Relaxed structures: ZrSiO4

The amount of Au in ZrSiO4 was varied, by putting it in place of one Zr atom in cells of 48 and 24 atoms. In each cell the atoms and the lattice relaxed.

Au substituting for Zr in ZrSiO4 (I41/a), 12.5% Au, spin-polarized, relaxed in HSE06:
48
Lattice="-4.6977 4.7356 0 -4.7012 -4.7392 0 0.0018 4.7374 10.638" pbc="T T T"
Si -2.359 -2.329 0.019
Si -2.334 2.323 0.019
O -5.844 1.63 0.834
O -3.548 3.101 0.834
O -5.839 -3.187 0.858
O -3.557 -1.558 0.858
O -5.834 -0.756 1.855
O -8.259 0.746 1.855
O -3.578 0.76 1.858
O -5.813 3.97 1.858
Zr -4.698 -2.372 2.611
Si -2.347 -0.003 2.639
Zr -4.696 2.365 2.626
Si -7.046 -0.005 2.656
O -3.09 -1.232 3.469
O -6.291 1.201 3.495
O -1.604 1.227 3.469
O -3.101 3.53 3.495
O -5.442 -1.214 4.474
O -3.941 1.255 4.503
O -5.45 3.475 4.503
O -3.95 5.944 4.474
Si -4.733 0.042 5.256
Zr -7.065 2.322 5.277
Zr -2.327 2.409 5.277
Si -4.658 4.688 5.256
O -3.531 -0.786 6.046
O -5.861 5.516 6.046
O -5.919 0.766 6.125
O -3.473 3.964 6.125
O -1.213 3.116 7.139
O -3.477 6.354 7.139
O -3.473 1.624 7.183
O -5.919 3.106 7.183
Au -7.045 4.733 7.587
Zr -2.345 4.735 7.995
Si -4.694 7.102 7.983
Si -4.696 2.365 8.096
O -5.458 1.111 8.795
O -8.615 3.605 8.776
O -3.934 3.619 8.795
O -5.475 5.861 8.776
O -1.578 3.597 9.813
O -3.112 5.873 9.813
O -3.185 1.238 9.91
O -6.206 3.492 9.91
Zr -9.323 4.733 10.621
Zr -4.766 4.732 10.621

Au substituting for Zr in ZrSiO4 (I41/a), 12.5% Au, spin-polarized, relaxed in PBEsol:
48
Lattice="-4.707 4.7461 0 -4.713 -4.7521 0 0.003 4.7491 10.5897" pbc="T T T"
Si -2.363 -2.339 0.014
Si -2.341 2.332 0.014
O -5.857 1.623 0.841
O -3.555 3.117 0.841
O -5.854 -3.2 0.863
O -3.563 -1.559 0.863
O -5.845 -0.767 1.835
O -8.279 0.754 1.835
O -3.591 0.765 1.835
O -5.82 3.975 1.835
Zr -4.709 -2.379 2.604
Si -7.062 -0.006 2.643
Si -2.352 -0.003 2.621
Zr -4.706 2.37 2.618
O -3.101 -1.238 3.46
O -6.296 1.2 3.49
O -1.603 1.231 3.46
O -3.115 3.539 3.49
O -5.463 -1.224 4.441
O -3.948 5.963 4.441
O -3.946 1.261 4.469
O -5.466 3.478 4.469
Si -4.752 0.045 5.226
Si -4.66 4.694 5.226
Zr -7.08 2.337 5.262
Zr -2.331 2.402 5.262
O -3.558 -0.802 6.021
O -5.854 5.541 6.021
O -5.942 0.768 6.107
O -3.469 3.971 6.107
O -3.488 1.639 7.131
O -5.923 3.101 7.131
O -1.222 3.123 7.103
O -3.477 6.368 7.103
Au -7.059 4.743 7.572
Zr -2.349 4.746 7.952
Si -4.703 7.119 7.951
Si -4.706 2.37 8.071
O -5.475 1.101 8.767
O -8.637 3.608 8.765
O -3.937 3.639 8.767
O -5.481 5.878 8.765
O -3.202 1.245 9.84
O -6.209 3.494 9.84
O -1.574 3.609 9.761
O -3.124 5.882 9.761
Zr -9.349 4.745 10.577
Zr -4.769 4.74 10.577

Au substituting for Zr in ZrSiO4 (I41/a), 12.5% Au, spin-polarized, relaxed in r2SCAN:
48
Lattice="-4.7144 4.7486 0 -4.7153 -4.7495 0 0.0004 4.7491 10.6726" pbc="T T T"
Si -2.366 -2.338 0.018
Si -2.344 2.334 0.018
O -5.865 1.638 0.837
O -3.559 3.106 0.837
O -5.858 -3.186 0.856
O -3.567 -1.567 0.856
O -5.854 -0.753 1.862
O -8.285 0.748 1.862
O -3.589 0.758 1.864
O -5.835 3.987 1.864
Zr -4.712 -2.377 2.62
Si -2.355 -0.002 2.647
Zr -4.712 2.372 2.636
Si -7.069 -0.003 2.664
O -3.097 -1.233 3.478
O -6.316 1.205 3.504
O -1.612 1.229 3.478
O -3.107 3.54 3.504
O -5.458 -1.214 4.489
O -3.959 1.257 4.516
O -5.465 3.488 4.516
O -3.966 5.958 4.489
Si -4.75 0.044 5.275
Zr -7.088 2.336 5.296
Zr -2.335 2.409 5.296
Si -4.674 4.7 5.275
O -3.553 -0.789 6.063
O -5.94 0.765 6.143
O -3.484 3.98 6.143
O -5.871 5.534 6.063
O -3.493 1.644 7.193
O -5.931 3.101 7.193
O -1.219 3.118 7.166
O -3.489 6.376 7.166
Au -7.069 4.747 7.631
Zr -2.354 4.747 8.021
Si -4.711 7.121 8.007
Si -4.712 2.372 8.111
O -5.469 1.118 8.822
O -8.662 3.607 8.82
O -3.955 3.627 8.822
O -5.476 5.886 8.82
O -1.592 3.608 9.849
O -3.116 5.886 9.849
O -3.185 1.235 9.938
O -6.239 3.509 9.938
Zr -9.356 4.749 10.657
Zr -4.782 4.744 10.657

Au substituting for Zr in ZrSiO4 (I41/a), 25% Au, spin-polarized, relaxed in HSE06:
24
Lattice="-2.3389 -2.3736 5.3872 2.3389 2.3736 5.3872 -4.6781 4.7475 0" pbc="T T T"
O -3.495 3.142 0.762
O -1.135 1.532 0.879
Zr 0 2.374 2.697
Si -2.339 4.747 2.737
Si -2.339 0 2.774
O -1.578 1.228 3.542
O -3.119 3.496 3.522
O 0.773 1.269 4.571
O -0.773 3.479 4.571
O -3.854 1.108 4.656
O -5.502 3.639 4.656
Zr -2.428 2.326 5.347
Zr -6.928 2.422 5.347
Si -0.04 0.1 5.376
Si 0.04 4.648 5.376
O -3.522 3.98 6.149
O -1.205 0.842 6.266
O -3.467 1.622 7.285
O 1.224 1.616 7.29
O -5.889 3.126 7.285
O -1.224 3.131 7.29
Au -2.339 4.747 7.689
O -0.761 1.146 8.929
O -3.898 3.625 8.909

Au substituting for Zr in ZrSiO4 (I41/a), 25% Au, spin-polarized, relaxed in PBEsol:
24
Lattice="-2.3461 -2.3785 5.3563 2.3461 2.3785 5.3563 -4.6992 4.764 0" pbc="T T T"
O -3.491 3.168 0.761
O -1.134 1.538 0.885
Zr -0.002 2.38 2.683
Si -2.351 4.762 2.72
Si -2.348 0.002 2.758
O -1.583 1.239 3.534
O -3.127 3.51 3.525
O 0.778 1.279 4.532
O -0.781 3.481 4.532
O -3.86 1.113 4.608
O -5.535 3.655 4.608
Si -0.043 0.101 5.34
Zr -2.436 2.341 5.328
Zr -6.959 2.426 5.328
Si 0.04 4.659 5.34
O -3.558 3.978 6.117
O -1.215 0.844 6.241
O -3.475 1.628 7.237
O 1.223 1.632 7.222
O -5.92 3.139 7.237
O -1.227 3.128 7.222
Au -2.351 4.762 7.664
O -0.767 1.143 8.89
O -3.921 3.636 8.882

Au substituting for Zr in ZrSiO4 (I41/a), 25% Au, spin-polarized, relaxed in r2SCAN:
24
Lattice="-2.3477 -2.3777 5.3994 2.3477 2.3777 5.3994 -4.7027 4.7627 0" pbc="T T T"
O -3.5 3.154 0.763
O -1.137 1.546 0.876
Zr -0.002 2.38 2.706
Si -2.353 4.761 2.74
Si -2.35 0.002 2.771
O -1.596 1.233 3.546
O -3.118 3.517 3.547
O 0.765 1.273 4.582
O -0.768 3.486 4.582
O -3.88 1.118 4.661
O -5.522 3.649 4.661
Si -0.041 0.097 5.39
Zr -2.44 2.34 5.363
Zr -6.962 2.426 5.363
Si 0.037 4.662 5.39
O -3.554 3.99 6.163
O -1.214 0.836 6.276
O -3.485 1.633 7.304
O 1.222 1.637 7.291
O -5.917 3.133 7.304
O -1.226 3.122 7.291
Au -2.353 4.761 7.725
O -0.755 1.148 8.945
O -3.936 3.627 8.946
